Relaxed structures: VO3

The amount of P in VO3 was varied, by putting it in place of one O atom (site 3 of 6) in cells of 32 and 16 atoms. In each cell the atoms and the lattice relaxed.

VO3 (C2/m), spin-polarized, relaxed in r2SCAN+D3(BJ) (our DFT code):
{"group": "C2/m", "cell": {"a": 11.607, "b": 3.59, "c": 10.623, "beta": 93.91}, "sites": [["O", "4i", 0.0488, 0.5, 0.5233], ["O", "4i", 0.071, 0, 0.294], ["O", "4i", 0.0747, 0, 0.9102], ["O", "4i", 0.1118, 0.5, 0.1177], ["O", "4i", 0.195, 0, 0.7037], ["O", "4i", 0.2464, 0, 0.1105], ["V", "4i", 0.0745, 0, 0.1477], ["V", "4i", 0.2163, 0, 0.8498]]}

VO3 (C2/m), spin-polarized, relaxed in BEEF-vdW (VASP):
{"group": "C2/m", "cell": {"a": 11.731, "b": 3.613, "c": 11.472, "beta": 94.71}, "sites": [["O", "4i", 0.0514, 0.5, 0.5161], ["O", "4i", 0.0721, 0, 0.8991], ["O", "4i", 0.0753, 0, 0.2952], ["O", "4i", 0.1141, 0.5, 0.1251], ["O", "4i", 0.1882, 0, 0.7028], ["O", "4i", 0.2482, 0, 0.1219], ["V", "4i", 0.0769, 0, 0.1574], ["V", "4i", 0.2116, 0, 0.8406]]}

VO3 (C2/m), spin-polarized, relaxed in r2SCAN+D3(BJ)-ATM (our DFT code):
{"group": "C2/m", "cell": {"a": 11.612, "b": 3.59, "c": 10.744, "beta": 93.75}, "sites": [["O", "4i", 0.0487, 0.5, 0.5229], ["O", "4i", 0.07, 0, 0.2909], ["O", "4i", 0.0749, 0, 0.9111], ["O", "4i", 0.1116, 0.5, 0.1167], ["O", "4i", 0.1954, 0, 0.707], ["O", "4i", 0.2461, 0, 0.1094], ["V", "4i", 0.0741, 0, 0.1462], ["V", "4i", 0.2166, 0, 0.8514]]}

P substituting for O (site 3 of 6) in VO3 (C2/m), 8.33% P, spin-polarized, relaxed in r2SCAN+D3(BJ) (our DFT code):
16
Lattice="0 -3.6951 0 -5.9528 -1.8475 -0.8133 -0.5398 0 -8.8484" pbc="T T T"
V -5.411 -1.848 -8.375
O -3.289 -1.848 -8.353
O -5.04 -3.695 -8.291
O -1.192 -3.695 -8.079
V -3.083 -3.695 -7.819
O -5.673 -1.848 -6.421
O -3.144 -3.695 -6.247
P -4.974 -1.848 -5.071
O -1.869 -1.848 -4.51
O -5.991 -1.848 -3.936
O -2.306 -1.848 -3.345
V -2.536 -1.848 -1.633
O -4.416 -1.848 -1.515
O -2.268 -3.695 -1.28
V -0.223 -3.695 -1.168
O -0.525 -1.848 -1.25

P substituting for O (site 3 of 6) in VO3 (C2/m), 8.33% P, spin-polarized, relaxed in rVV10 (our DFT code):
16
Lattice="0 -3.7368 0 -6.0054 -1.8684 -0.8337 -0.5612 0 -8.949" pbc="T T T"
V -5.479 -1.868 -8.474
O -5.107 -3.737 -8.387
O -3.33 -1.868 -8.438
O -1.224 -3.737 -8.161
V -3.122 -3.737 -7.892
O -5.746 -1.868 -6.517
O -3.206 -3.737 -6.298
P -5.008 -1.868 -5.156
O -1.921 -1.868 -4.584
O -6.029 -1.868 -3.994
O -2.331 -1.868 -3.376
V -2.559 -1.868 -1.688
O -4.443 -1.868 -1.53
O -2.305 -3.737 -1.311
O -0.498 -1.868 -1.258
V -0.226 -3.737 -1.197

P substituting for O (site 3 of 6) in VO3 (C2/m), 8.33% P, spin-polarized, relaxed in BEEF-vdW (VASP):
16
Lattice="0 -3.7359 0 -6.0517 -1.8679 -0.8374 -0.5537 0 -9.0746" pbc="T T T"
V -5.513 -1.868 -8.573
O -3.344 -1.868 -8.58
O -5.116 -3.736 -8.482
O -1.194 -3.736 -8.316
V -3.117 -3.736 -8.041
O -5.809 -1.868 -6.589
O -3.158 -3.736 -6.45
P -5.068 -1.868 -5.243
O -1.987 -1.868 -4.579
O -6.021 -1.868 -4.041
O -2.39 -1.868 -3.371
V -2.595 -1.868 -1.674
O -4.49 -1.868 -1.521
O -2.291 -3.736 -1.314
O -0.542 -1.868 -1.303
V -0.209 -3.736 -1.222

P substituting for O (site 3 of 6) in VO3 (C2/m), 8.33% P, spin-polarized, relaxed in r2SCAN+D3(BJ)-ATM (our DFT code):
16
Lattice="0 -3.6965 0 -5.9593 -1.8482 -0.8158 -0.5408 0 -8.8724" pbc="T T T"
V -5.415 -1.848 -8.395
O -3.29 -1.848 -8.38
O -5.042 -3.696 -8.312
O -1.19 -3.696 -8.109
V -3.083 -3.696 -7.845
O -5.688 -1.848 -6.436
O -3.142 -3.696 -6.274
P -4.985 -1.848 -5.088
O -1.881 -1.848 -4.514
O -5.992 -1.848 -3.943
O -2.314 -1.848 -3.347
V -2.542 -1.848 -1.634
O -4.423 -1.848 -1.52
O -2.264 -3.696 -1.282
O -0.529 -1.848 -1.256
V -0.22 -3.696 -1.172
